Relaxed structures: C16H12S2

In C16H12S2, every S atom was replaced by O, Se or Te. Each began in the structure of C16H12S2, and the atoms and the lattice relaxed within its symmetry.

C16H12S2 (P21), relaxed in HSE06+D3 (VASP):
{"group": "P2_1", "cell": {"a": 9.019, "b": 6.05, "c": 11.68, "beta": 93.48}, "sites": [["C", "2a", 0.0293, 0.0173, 0.3441], ["C", "2a", 0.0557, 0.8189, 0.2872], ["C", "2a", 0.103, 0.0653, 0.4482], ["C", "2a", 0.127, 0.5755, 0.9977], ["C", "2a", 0.1562, 0.6655, 0.3332], ["C", "2a", 0.2043, 0.9123, 0.4973], ["C", "2a", 0.2307, 0.7131, 0.4382], ["C", "2a", 0.2551, 0.4219, 0.9724], ["C", "2a", 0.2926, 0.9178, 0.6029], ["C", "2a", 0.3275, 0.162, 0.1354], ["C", "2a", 0.3502, 0.3616, 0.078], ["C", "2a", 0.3815, 0.7343, 0.6208], ["C", "2a", 0.4108, 0.1038, 0.2339], ["C", "2a", 0.4565, 0.9496, 0.7793], ["C", "2a", 0.4594, 0.5057, 0.1214], ["C", "2a", 0.479, 0.7477, 0.7216], ["H", "2a", 0.0038, 0.2847, 0.794], ["H", "2a", 0.0507, 0.6345, 0.6931], ["H", "2a", 0.0542, 0.4998, 0.058], ["H", "2a", 0.0599, 0.6156, 0.9194], ["H", "2a", 0.0825, 0.2188, 0.4922], ["H", "2a", 0.1687, 0.73, 0.0354], ["H", "2a", 0.1768, 0.5123, 0.2888], ["H", "2a", 0.2112, 0.2704, 0.9322], ["H", "2a", 0.2417, 0.0503, 0.1017], ["H", "2a", 0.3238, 0.5012, 0.9102], ["H", "2a", 0.3899, 0.9491, 0.2768], ["H", "2a", 0.4774, 0.6613, 0.0784], ["S", "2a", 0.3201, 0.111, 0.7103], ["S", "2a", 0.3591, 0.5454, 0.5112]]}

C16H12S2 (P21), relaxed in rVV10 (our DFT code):
{"group": "P2_1", "cell": {"a": 8.879, "b": 5.962, "c": 11.586, "beta": 92.28}, "sites": [["C", "2a", 0.0274, 0.0243, 0.3403], ["C", "2a", 0.0535, 0.8207, 0.2826], ["C", "2a", 0.1016, 0.0726, 0.4456], ["C", "2a", 0.1234, 0.5798, 0.9944], ["C", "2a", 0.1547, 0.6621, 0.3287], ["C", "2a", 0.2028, 0.9145, 0.495], ["C", "2a", 0.2294, 0.7103, 0.4346], ["C", "2a", 0.2541, 0.4196, 0.9694], ["C", "2a", 0.29, 0.9184, 0.6017], ["C", "2a", 0.326, 0.1551, 0.1348], ["C", "2a", 0.3491, 0.3594, 0.0762], ["C", "2a", 0.3795, 0.7299, 0.6209], ["C", "2a", 0.4106, 0.0957, 0.2339], ["C", "2a", 0.4555, 0.9509, 0.7805], ["C", "2a", 0.4596, 0.508, 0.1196], ["C", "2a", 0.4778, 0.7436, 0.7218], ["H", "2a", 0.006, 0.2857, 0.7993], ["H", "2a", 0.0474, 0.5051, 0.0564], ["H", "2a", 0.0524, 0.6455, 0.6974], ["H", "2a", 0.0569, 0.6197, 0.9149], ["H", "2a", 0.0814, 0.2301, 0.4901], ["H", "2a", 0.1666, 0.7379, 0.0313], ["H", "2a", 0.1757, 0.5052, 0.2837], ["H", "2a", 0.2088, 0.2647, 0.9298], ["H", "2a", 0.2389, 0.0408, 0.1013], ["H", "2a", 0.3257, 0.4984, 0.9052], ["H", "2a", 0.3899, 0.9373, 0.2774], ["H", "2a", 0.478, 0.667, 0.0758], ["S", "2a", 0.317, 0.1195, 0.7106], ["S", "2a", 0.3593, 0.5348, 0.5089]]}

C16H12S2 (P21), relaxed in r2SCAN+D3(BJ)-ATM (our DFT code):
{"group": "P2_1", "cell": {"a": 8.916, "b": 6.021, "c": 11.645, "beta": 92.66}, "sites": [["C", "2a", 0.0282, 0.0207, 0.3442], ["C", "2a", 0.0552, 0.8214, 0.2866], ["C", "2a", 0.102, 0.0686, 0.4483], ["C", "2a", 0.1257, 0.5733, 0.9979], ["C", "2a", 0.1565, 0.6664, 0.332], ["C", "2a", 0.2037, 0.9143, 0.4969], ["C", "2a", 0.2307, 0.7138, 0.4369], ["C", "2a", 0.2561, 0.419, 0.9723], ["C", "2a", 0.2915, 0.9188, 0.6023], ["C", "2a", 0.3266, 0.1601, 0.1366], ["C", "2a", 0.3506, 0.3601, 0.0782], ["C", "2a", 0.3813, 0.7337, 0.6207], ["C", "2a", 0.4099, 0.1022, 0.2353], ["C", "2a", 0.4562, 0.9506, 0.7792], ["C", "2a", 0.4603, 0.5062, 0.1212], ["C", "2a", 0.4792, 0.7472, 0.7208], ["H", "2a", 0.0042, 0.2869, 0.7945], ["H", "2a", 0.0517, 0.4969, 0.0588], ["H", "2a", 0.0522, 0.6386, 0.6928], ["H", "2a", 0.059, 0.613, 0.9196], ["H", "2a", 0.0811, 0.2227, 0.4928], ["H", "2a", 0.1675, 0.7285, 0.0355], ["H", "2a", 0.1781, 0.5126, 0.2872], ["H", "2a", 0.2124, 0.2664, 0.9325], ["H", "2a", 0.2399, 0.0483, 0.1033], ["H", "2a", 0.3263, 0.4991, 0.9096], ["H", "2a", 0.3887, 0.947, 0.2788], ["H", "2a", 0.4791, 0.662, 0.0775], ["S", "2a", 0.3184, 0.115, 0.7102], ["S", "2a", 0.3607, 0.5432, 0.5099]]}

C16H12O2 (P21), relaxed in HSE06+D3 (VASP):
{"group": "P2_1", "cell": {"a": 8.872, "b": 5.905, "c": 11.301, "beta": 96.11}, "sites": [["C", "2a", 0.0096, 0.9471, 0.335], ["C", "2a", 0.0462, 0.7367, 0.2891], ["C", "2a", 0.0905, 0.0354, 0.436], ["C", "2a", 0.1318, 0.622, 0.9784], ["C", "2a", 0.165, 0.607, 0.3428], ["C", "2a", 0.2082, 0.9066, 0.493], ["C", "2a", 0.2431, 0.6939, 0.4448], ["C", "2a", 0.2726, 0.4855, 0.9583], ["C", "2a", 0.312, 0.9199, 0.5975], ["C", "2a", 0.3158, 0.1929, 0.1214], ["C", "2a", 0.3544, 0.4011, 0.0732], ["C", "2a", 0.3868, 0.1102, 0.2276], ["C", "2a", 0.3971, 0.7283, 0.6056], ["C", "2a", 0.463, 0.9521, 0.7598], ["C", "2a", 0.4669, 0.5337, 0.1343], ["C", "2a", 0.4994, 0.7406, 0.7111], ["H", "2a", 0.0205, 0.1718, 0.7894], ["H", "2a", 0.0489, 0.5167, 0.0174], ["H", "2a", 0.0621, 0.1983, 0.4713], ["H", "2a", 0.0773, 0.6924, 0.8952], ["H", "2a", 0.0854, 0.5418, 0.708], ["H", "2a", 0.1615, 0.761, 0.0401], ["H", "2a", 0.1941, 0.4441, 0.3077], ["H", "2a", 0.2273, 0.0931, 0.0729], ["H", "2a", 0.2409, 0.3421, 0.8996], ["H", "2a", 0.3494, 0.5906, 0.9124], ["H", "2a", 0.3548, 0.9481, 0.262], ["H", "2a", 0.4984, 0.6956, 0.0995], ["O", "2a", 0.3488, 0.0628, 0.6906], ["O", "2a", 0.3592, 0.5852, 0.5129]]}

C16H12O2 (P21), relaxed in rVV10 (our DFT code):
{"group": "P2_1", "cell": {"a": 8.704, "b": 5.853, "c": 11.188, "beta": 94.88}, "sites": [["C", "2a", 0.004, 0.9465, 0.3321], ["C", "2a", 0.0405, 0.731, 0.2861], ["C", "2a", 0.0878, 0.0383, 0.4327], ["C", "2a", 0.1267, 0.6286, 0.9752], ["C", "2a", 0.1618, 0.599, 0.3398], ["C", "2a", 0.2078, 0.9076, 0.4898], ["C", "2a", 0.2421, 0.6891, 0.4415], ["C", "2a", 0.2715, 0.4883, 0.9547], ["C", "2a", 0.3126, 0.922, 0.5944], ["C", "2a", 0.3139, 0.1893, 0.1191], ["C", "2a", 0.3526, 0.4028, 0.0711], ["C", "2a", 0.3845, 0.1047, 0.2268], ["C", "2a", 0.3988, 0.7256, 0.604], ["C", "2a", 0.4649, 0.5394, 0.134], ["C", "2a", 0.4654, 0.9559, 0.7588], ["C", "2a", 0.4984, 0.2386, 0.2898], ["H", "2a", 0.0278, 0.1638, 0.7921], ["H", "2a", 0.04, 0.5225, 0.0143], ["H", "2a", 0.0598, 0.2049, 0.4679], ["H", "2a", 0.0739, 0.7009, 0.8908], ["H", "2a", 0.093, 0.5424, 0.7106], ["H", "2a", 0.156, 0.7689, 0.038], ["H", "2a", 0.1905, 0.4321, 0.3049], ["H", "2a", 0.226, 0.0866, 0.0692], ["H", "2a", 0.2396, 0.3425, 0.8955], ["H", "2a", 0.3514, 0.5944, 0.9076], ["H", "2a", 0.3527, 0.9385, 0.2607], ["H", "2a", 0.4963, 0.7052, 0.0995], ["O", "2a", 0.35, 0.0708, 0.688], ["O", "2a", 0.3603, 0.5766, 0.5108]]}

C16H12O2 (P21), relaxed in r2SCAN+D3(BJ) (our DFT code):
{"group": "P2_1", "cell": {"a": 8.687, "b": 5.906, "c": 11.185, "beta": 94.83}, "sites": [["C", "2a", 0.0073, 0.9475, 0.3343], ["C", "2a", 0.0437, 0.7353, 0.2885], ["C", "2a", 0.0899, 0.0372, 0.4348], ["C", "2a", 0.1292, 0.6247, 0.9781], ["C", "2a", 0.1638, 0.6043, 0.3422], ["C", "2a", 0.2087, 0.9075, 0.4919], ["C", "2a", 0.243, 0.6922, 0.4438], ["C", "2a", 0.2727, 0.4857, 0.9568], ["C", "2a", 0.3132, 0.9207, 0.5961], ["C", "2a", 0.3142, 0.1913, 0.1204], ["C", "2a", 0.3534, 0.4012, 0.0725], ["C", "2a", 0.3845, 0.1077, 0.2274], ["C", "2a", 0.3988, 0.7268, 0.6048], ["C", "2a", 0.4653, 0.5357, 0.1347], ["C", "2a", 0.4655, 0.9534, 0.7587], ["C", "2a", 0.4983, 0.2393, 0.2897], ["H", "2a", 0.0238, 0.1698, 0.7897], ["H", "2a", 0.043, 0.5202, 0.0172], ["H", "2a", 0.062, 0.2013, 0.4698], ["H", "2a", 0.0765, 0.6968, 0.8947], ["H", "2a", 0.0886, 0.5426, 0.7086], ["H", "2a", 0.1593, 0.7619, 0.0408], ["H", "2a", 0.1926, 0.4401, 0.3074], ["H", "2a", 0.2261, 0.091, 0.0709], ["H", "2a", 0.2402, 0.3424, 0.8981], ["H", "2a", 0.3525, 0.9442, 0.2612], ["H", "2a", 0.3526, 0.5897, 0.91], ["H", "2a", 0.4969, 0.6987, 0.1001], ["O", "2a", 0.351, 0.0657, 0.6888], ["O", "2a", 0.3599, 0.5819, 0.5123]]}

C16H12O2 (P21), relaxed in r2SCAN+D3(BJ)-ATM (our DFT code):
{"group": "P2_1", "cell": {"a": 8.743, "b": 5.927, "c": 11.234, "beta": 95.03}, "sites": [["C", "2a", 0.0095, 0.9471, 0.3355], ["C", "2a", 0.0462, 0.7362, 0.2897], ["C", "2a", 0.091, 0.0362, 0.436], ["C", "2a", 0.1298, 0.6216, 0.9786], ["C", "2a", 0.1656, 0.6059, 0.3434], ["C", "2a", 0.2095, 0.9075, 0.493], ["C", "2a", 0.244, 0.6935, 0.4449], ["C", "2a", 0.2734, 0.4857, 0.9576], ["C", "2a", 0.3135, 0.9207, 0.5969], ["C", "2a", 0.3152, 0.1924, 0.1205], ["C", "2a", 0.3541, 0.4015, 0.0728], ["C", "2a", 0.3851, 0.1095, 0.2272], ["C", "2a", 0.3991, 0.7281, 0.6056], ["C", "2a", 0.4652, 0.9534, 0.7591], ["C", "2a", 0.4657, 0.5353, 0.1348], ["C", "2a", 0.4985, 0.2404, 0.2893], ["H", "2a", 0.0205, 0.1712, 0.7885], ["H", "2a", 0.0452, 0.5161, 0.0179], ["H", "2a", 0.0625, 0.1992, 0.4711], ["H", "2a", 0.0761, 0.6919, 0.8954], ["H", "2a", 0.0859, 0.5415, 0.7076], ["H", "2a", 0.1588, 0.7595, 0.0407], ["H", "2a", 0.1947, 0.4425, 0.3088], ["H", "2a", 0.2275, 0.0924, 0.0712], ["H", "2a", 0.2421, 0.3428, 0.8988], ["H", "2a", 0.3521, 0.5909, 0.9114], ["H", "2a", 0.3529, 0.947, 0.261], ["H", "2a", 0.4972, 0.6977, 0.1003], ["O", "2a", 0.3508, 0.0651, 0.6895], ["O", "2a", 0.3608, 0.5837, 0.5131]]}

C16H12Se2 (P21), relaxed in rVV10 (our DFT code):
{"group": "P2_1", "cell": {"a": 8.982, "b": 6.098, "c": 11.737, "beta": 92.22}, "sites": [["C", "2a", 0.0324, 0.0346, 0.3431], ["C", "2a", 0.0602, 0.8434, 0.2801], ["C", "2a", 0.1008, 0.0663, 0.4503], ["C", "2a", 0.1257, 0.5761, 0.0036], ["C", "2a", 0.1576, 0.6821, 0.3229], ["C", "2a", 0.199, 0.9057, 0.4961], ["C", "2a", 0.2272, 0.715, 0.4301], ["C", "2a", 0.2484, 0.4106, 0.9754], ["C", "2a", 0.28, 0.9047, 0.6038], ["C", "2a", 0.3284, 0.1539, 0.1377], ["C", "2a", 0.3487, 0.3511, 0.0773], ["C", "2a", 0.373, 0.7287, 0.6271], ["C", "2a", 0.417, 0.0992, 0.2336], ["C", "2a", 0.4492, 0.9417, 0.7892], ["C", "2a", 0.4622, 0.4949, 0.1146], ["C", "2a", 0.4698, 0.7437, 0.7272], ["H", "2a", 0.006, 0.8207, 0.1963], ["H", "2a", 0.0438, 0.6588, 0.692], ["H", "2a", 0.0514, 0.5089, 0.0672], ["H", "2a", 0.0577, 0.6188, 0.9268], ["H", "2a", 0.0792, 0.2142, 0.499], ["H", "2a", 0.175, 0.7282, 0.0381], ["H", "2a", 0.1799, 0.535, 0.2735], ["H", "2a", 0.1965, 0.2602, 0.9405], ["H", "2a", 0.2399, 0.0421, 0.1089], ["H", "2a", 0.3161, 0.4809, 0.908], ["H", "2a", 0.3973, 0.9467, 0.2792], ["H", "2a", 0.4789, 0.6482, 0.0688], ["Se", "2a", 0.2963, 0.1227, 0.7204], ["Se", "2a", 0.3647, 0.5195, 0.506]]}

C16H12Se2 (P21), relaxed in r2SCAN+D3(BJ) (our DFT code):
{"group": "P2_1", "cell": {"a": 8.971, "b": 6.134, "c": 11.731, "beta": 92.44}, "sites": [["C", "2a", 0.0318, 0.0311, 0.3453], ["C", "2a", 0.0599, 0.8423, 0.2827], ["C", "2a", 0.1006, 0.0637, 0.4518], ["C", "2a", 0.1274, 0.5728, 0.005], ["C", "2a", 0.1577, 0.6838, 0.3254], ["C", "2a", 0.1993, 0.906, 0.4973], ["C", "2a", 0.2276, 0.7173, 0.4319], ["C", "2a", 0.2495, 0.4097, 0.9768], ["C", "2a", 0.2816, 0.9061, 0.6041], ["C", "2a", 0.3276, 0.1579, 0.1394], ["C", "2a", 0.3491, 0.3516, 0.0787], ["C", "2a", 0.3746, 0.7317, 0.6262], ["C", "2a", 0.4151, 0.1041, 0.2353], ["C", "2a", 0.4502, 0.9415, 0.7877], ["C", "2a", 0.4622, 0.4936, 0.1158], ["C", "2a", 0.4716, 0.7463, 0.7258], ["H", "2a", 0.0052, 0.8191, 0.1997], ["H", "2a", 0.045, 0.6527, 0.6894], ["H", "2a", 0.0545, 0.5064, 0.0686], ["H", "2a", 0.059, 0.6145, 0.9289], ["H", "2a", 0.0788, 0.2097, 0.5002], ["H", "2a", 0.1767, 0.723, 0.0392], ["H", "2a", 0.1802, 0.5384, 0.2764], ["H", "2a", 0.1981, 0.261, 0.9421], ["H", "2a", 0.239, 0.0484, 0.1108], ["H", "2a", 0.3169, 0.4792, 0.9102], ["H", "2a", 0.3949, 0.9543, 0.2811], ["H", "2a", 0.4796, 0.6444, 0.07], ["Se", "2a", 0.2989, 0.1184, 0.7196], ["Se", "2a", 0.3651, 0.5275, 0.5065]]}

C16H12Se2 (P21), relaxed in r2SCAN+D3(BJ)-ATM (our DFT code):
{"group": "P2_1", "cell": {"a": 9.025, "b": 6.164, "c": 11.786, "beta": 92.75}, "sites": [["C", "2a", 0.0317, 0.0294, 0.3473], ["C", "2a", 0.06, 0.8421, 0.2847], ["C", "2a", 0.1009, 0.0621, 0.4533], ["C", "2a", 0.1276, 0.5709, 0.0059], ["C", "2a", 0.1581, 0.6851, 0.327], ["C", "2a", 0.2, 0.9058, 0.4984], ["C", "2a", 0.2282, 0.7184, 0.4331], ["C", "2a", 0.2493, 0.4097, 0.9775], ["C", "2a", 0.2827, 0.9062, 0.6045], ["C", "2a", 0.327, 0.1598, 0.1399], ["C", "2a", 0.3488, 0.3518, 0.079], ["C", "2a", 0.3759, 0.7333, 0.6264], ["C", "2a", 0.4143, 0.1066, 0.2357], ["C", "2a", 0.4512, 0.9415, 0.7876], ["C", "2a", 0.4617, 0.4928, 0.116], ["C", "2a", 0.4727, 0.7478, 0.7257], ["H", "2a", 0.0049, 0.8188, 0.202], ["H", "2a", 0.0455, 0.6499, 0.6871], ["H", "2a", 0.0558, 0.5036, 0.0691], ["H", "2a", 0.0589, 0.6125, 0.9302], ["H", "2a", 0.0791, 0.2071, 0.5016], ["H", "2a", 0.1763, 0.7205, 0.0404], ["H", "2a", 0.1806, 0.5407, 0.2782], ["H", "2a", 0.1985, 0.2617, 0.9424], ["H", "2a", 0.2386, 0.0509, 0.1114], ["H", "2a", 0.3157, 0.48, 0.9113], ["H", "2a", 0.3939, 0.958, 0.2816], ["H", "2a", 0.4794, 0.6422, 0.0699], ["Se", "2a", 0.3, 0.1173, 0.7198], ["Se", "2a", 0.366, 0.5301, 0.5072]]}

C16H12Te2 (P21), relaxed in HSE06+D3 (VASP):
{"group": "P2_1", "cell": {"a": 9.331, "b": 6.465, "c": 12.081, "beta": 93.11}, "sites": [["C", "2a", 0.0386, 0.0364, 0.3546], ["C", "2a", 0.0687, 0.8695, 0.2862], ["C", "2a", 0.1012, 0.049, 0.4606], ["C", "2a", 0.1415, 0.5635, 0.018], ["C", "2a", 0.1617, 0.7143, 0.3235], ["C", "2a", 0.196, 0.8948, 0.5005], ["C", "2a", 0.2258, 0.7276, 0.4298], ["C", "2a", 0.2506, 0.3993, 0.9881], ["C", "2a", 0.2721, 0.891, 0.6069], ["C", "2a", 0.3355, 0.1642, 0.1463], ["C", "2a", 0.3541, 0.3427, 0.083], ["C", "2a", 0.3669, 0.7342, 0.6326], ["C", "2a", 0.4262, 0.1173, 0.237], ["C", "2a", 0.4404, 0.928, 0.7964], ["C", "2a", 0.4603, 0.7501, 0.731], ["C", "2a", 0.4689, 0.4727, 0.112], ["H", "2a", 0.0197, 0.8611, 0.203], ["H", "2a", 0.0345, 0.6566, 0.6753], ["H", "2a", 0.0723, 0.606, 0.9458], ["H", "2a", 0.0733, 0.5082, 0.0826], ["H", "2a", 0.0772, 0.1793, 0.513], ["H", "2a", 0.1851, 0.5853, 0.2701], ["H", "2a", 0.1934, 0.2602, 0.9589], ["H", "2a", 0.1957, 0.704, 0.0481], ["H", "2a", 0.2466, 0.0614, 0.1245], ["H", "2a", 0.3107, 0.4571, 0.9191], ["H", "2a", 0.4066, 0.9795, 0.2852], ["H", "2a", 0.4848, 0.6111, 0.0633], ["Te", "2a", 0.2751, 0.113, 0.731], ["Te", "2a", 0.369, 0.5193, 0.5048]]}

C16H12Te2 (P21), relaxed in rVV10 (our DFT code):
{"group": "P2_1", "cell": {"a": 9.193, "b": 6.351, "c": 11.983, "beta": 92.64}, "sites": [["C", "2a", 0.0371, 0.0432, 0.3476], ["C", "2a", 0.0689, 0.8727, 0.2778], ["C", "2a", 0.098, 0.0534, 0.4561], ["C", "2a", 0.1343, 0.5705, 0.0167], ["C", "2a", 0.162, 0.7113, 0.3159], ["C", "2a", 0.1931, 0.8933, 0.4968], ["C", "2a", 0.2246, 0.7228, 0.4242], ["C", "2a", 0.2462, 0.4022, 0.9855], ["C", "2a", 0.2672, 0.8867, 0.6051], ["C", "2a", 0.3334, 0.1573, 0.1438], ["C", "2a", 0.3519, 0.3422, 0.0808], ["C", "2a", 0.363, 0.7258, 0.633], ["C", "2a", 0.4264, 0.1071, 0.2351], ["C", "2a", 0.4378, 0.9272, 0.7982], ["C", "2a", 0.4577, 0.7431, 0.7321], ["C", "2a", 0.4691, 0.4753, 0.1101], ["H", "2a", 0.0217, 0.8666, 0.1927], ["H", "2a", 0.0357, 0.6682, 0.683], ["H", "2a", 0.0631, 0.5119, 0.0813], ["H", "2a", 0.0653, 0.6163, 0.9433], ["H", "2a", 0.0729, 0.186, 0.5098], ["H", "2a", 0.1867, 0.5799, 0.2612], ["H", "2a", 0.1877, 0.2603, 0.9555], ["H", "2a", 0.1895, 0.713, 0.049], ["H", "2a", 0.2429, 0.0521, 0.1213], ["H", "2a", 0.3078, 0.463, 0.9155], ["H", "2a", 0.407, 0.9646, 0.2832], ["H", "2a", 0.4851, 0.6186, 0.0617], ["Te", "2a", 0.2674, 0.1186, 0.7315], ["Te", "2a", 0.3691, 0.5033, 0.5015]]}

C16H12Te2 (P21), relaxed in r2SCAN+D3(BJ) (our DFT code):
{"group": "P2_1", "cell": {"a": 9.232, "b": 6.401, "c": 11.985, "beta": 92.06}, "sites": [["C", "2a", 0.0363, 0.0397, 0.354], ["C", "2a", 0.0679, 0.8718, 0.2843], ["C", "2a", 0.0981, 0.0514, 0.4607], ["C", "2a", 0.1407, 0.5659, 0.0213], ["C", "2a", 0.1614, 0.7142, 0.3208], ["C", "2a", 0.1938, 0.8952, 0.4998], ["C", "2a", 0.2248, 0.7267, 0.4276], ["C", "2a", 0.2506, 0.3984, 0.9902], ["C", "2a", 0.2691, 0.8902, 0.6063], ["C", "2a", 0.3352, 0.1611, 0.1489], ["C", "2a", 0.3546, 0.3415, 0.0848], ["C", "2a", 0.3646, 0.7311, 0.6318], ["C", "2a", 0.4265, 0.1134, 0.2396], ["C", "2a", 0.4382, 0.9278, 0.7961], ["C", "2a", 0.4585, 0.7474, 0.7296], ["C", "2a", 0.4705, 0.4732, 0.1126], ["H", "2a", 0.0197, 0.8644, 0.2006], ["H", "2a", 0.0372, 0.6613, 0.6753], ["H", "2a", 0.0713, 0.5108, 0.0871], ["H", "2a", 0.0716, 0.6085, 0.9491], ["H", "2a", 0.0732, 0.1819, 0.5143], ["H", "2a", 0.1857, 0.5844, 0.2665], ["H", "2a", 0.1925, 0.2584, 0.9618], ["H", "2a", 0.1962, 0.7069, 0.0511], ["H", "2a", 0.2454, 0.0577, 0.1278], ["H", "2a", 0.312, 0.4562, 0.92], ["H", "2a", 0.4068, 0.9742, 0.2885], ["H", "2a", 0.4867, 0.613, 0.0634], ["Te", "2a", 0.2708, 0.1157, 0.7318], ["Te", "2a", 0.3691, 0.5144, 0.5017]]}

C16H12Te2 (P21), relaxed in r2SCAN+D3(BJ)-ATM (our DFT code):
{"group": "P2_1", "cell": {"a": 9.27, "b": 6.429, "c": 12.027, "beta": 92.49}, "sites": [["C", "2a", 0.0355, 0.0384, 0.3545], ["C", "2a", 0.067, 0.8717, 0.2848], ["C", "2a", 0.0979, 0.0498, 0.4609], ["C", "2a", 0.141, 0.565, 0.0204], ["C", "2a", 0.1608, 0.7151, 0.3212], ["C", "2a", 0.1939, 0.8946, 0.4998], ["C", "2a", 0.2246, 0.7273, 0.4277], ["C", "2a", 0.2506, 0.3984, 0.9898], ["C", "2a", 0.2697, 0.8897, 0.606], ["C", "2a", 0.3344, 0.1628, 0.1489], ["C", "2a", 0.3542, 0.3417, 0.0847], ["C", "2a", 0.3657, 0.732, 0.6315], ["C", "2a", 0.4253, 0.1155, 0.2398], ["C", "2a", 0.439, 0.9274, 0.7958], ["C", "2a", 0.4597, 0.7484, 0.7292], ["C", "2a", 0.4701, 0.4722, 0.1126], ["H", "2a", 0.0184, 0.8644, 0.2014], ["H", "2a", 0.0382, 0.6592, 0.6747], ["H", "2a", 0.0715, 0.607, 0.9482], ["H", "2a", 0.0725, 0.51, 0.086], ["H", "2a", 0.0732, 0.1796, 0.5144], ["H", "2a", 0.185, 0.5864, 0.2669], ["H", "2a", 0.1927, 0.2589, 0.9611], ["H", "2a", 0.1961, 0.7059, 0.05], ["H", "2a", 0.2446, 0.0604, 0.1277], ["H", "2a", 0.3115, 0.4561, 0.9201], ["H", "2a", 0.4054, 0.9774, 0.2887], ["H", "2a", 0.4867, 0.6109, 0.0632], ["Te", "2a", 0.2713, 0.1136, 0.7315], ["Te", "2a", 0.3697, 0.5166, 0.5015]]}
